Relaxed structures: WSeS

One point defect at a time was put into WSeS: S vacancy (site 2 of 2); W vacancy (next to 6 S). The perfect cell has 36 atoms. Its lattice was held, and the atoms relaxed.

A neutral S vacancy (site 2 of 2) in WSeS (P-3m1), 36-atom cell, relaxed in r2SCAN+D3(BJ) (VASP):
{"group": "P31m", "cell": {"a": 5.597, "c": 25.493}, "sites": [["S", "1a", 0, 0, 0.8206], ["S", "2b", "1/3", "2/3", 0.8194], ["S", "2b", "1/3", "2/3", 0.94], ["S", "3c", 0, 0.3329, 0.0596], ["S", "3c", 0, 0.3334, 0.1805], ["Se", "1a", 0, 0, 0.3041], ["Se", "1a", 0, 0, 0.4368], ["Se", "2b", "1/3", "2/3", 0.3041], ["Se", "2b", "1/3", "2/3", 0.4368], ["Se", "3c", 0, 0.3332, 0.6958], ["Se", "3c", 0, 0.3334, 0.5631], ["W", "1a", 0, 0, 0.1201], ["W", "1a", 0, 0, 0.6294], ["W", "2b", "1/3", "2/3", 0.12], ["W", "2b", "1/3", "2/3", 0.6295], ["W", "3c", 0, 0.33, 0.8799], ["W", "3c", 0, 0.3333, 0.3704]]}

A neutral S vacancy (site 2 of 2) in WSeS (P-3m1), 36-atom cell, relaxed in PBE+D3(BJ) (GPAW):
{"group": "P31m", "cell": {"a": 5.564, "c": 24.916}, "sites": [["S", "1a", 0, 0, 0.8182], ["S", "2b", "1/3", "2/3", 0.8173], ["S", "2b", "1/3", "2/3", 0.9417], ["S", "3c", 0, 0.3329, 0.0581], ["S", "3c", 0, 0.3334, 0.183], ["Se", "1a", 0, 0, 0.302], ["Se", "1a", 0, 0, 0.4393], ["Se", "2b", "1/3", "2/3", 0.302], ["Se", "2b", "1/3", "2/3", 0.4393], ["Se", "3c", 0, 0.3331, 0.6979], ["Se", "3c", 0, 0.3334, 0.5606], ["W", "1a", 0, 0, 0.1206], ["W", "1a", 0, 0, 0.6292], ["W", "2b", "1/3", "2/3", 0.1205], ["W", "2b", "1/3", "2/3", 0.6292], ["W", "3c", 0, 0.3296, 0.8797], ["W", "3c", 0, 0.3333, 0.3706]]}

A neutral W vacancy (next to 6 S) in WSeS (P-3m1), 36-atom cell, relaxed in r2SCAN+D3(BJ) (VASP):
35
Lattice="4.8468 2.7983 0 0 -5.5966 0 0 0 -25.4934" pbc="T T T"
S 3.181 -1.962 -23.905
S 1.707 0.953 -23.905
S 4.766 1.018 -23.905
W 1.602 -0.93 -22.721
W 3.218 -3.728 -22.085
S 0.053 -1.778 -20.897
S 3.112 -1.847 -20.897
S 1.642 0.836 -20.897
Se 3.218 -3.728 -17.754
Se 4.833 -0.93 -17.755
Se 1.602 -0.93 -17.746
W 1.602 -4.66 -16.061
W 3.219 -1.863 -16.061
W 4.832 0.935 -16.061
Se 3.218 -3.728 -14.368
Se 1.602 -0.93 -14.369
Se 4.833 -0.93 -14.369
Se 1.602 -4.661 -11.133
Se 3.218 -1.863 -11.133
Se 4.833 0.936 -11.133
W 3.218 -3.728 -9.441
W 1.602 -0.93 -9.441
W 4.833 -0.93 -9.441
Se 1.602 -4.661 -7.75
Se 3.218 -1.863 -7.75
Se 4.833 0.936 -7.75
S 3.218 -3.728 -4.586
S 1.602 -0.93 -4.586
S 4.833 -0.93 -4.585
W 1.602 -4.661 -3.044
W 3.218 -1.862 -3.044
W 4.834 0.936 -3.044
S 3.218 -3.728 -1.507
S 1.602 -0.93 -1.502
S 4.833 -0.93 -1.5
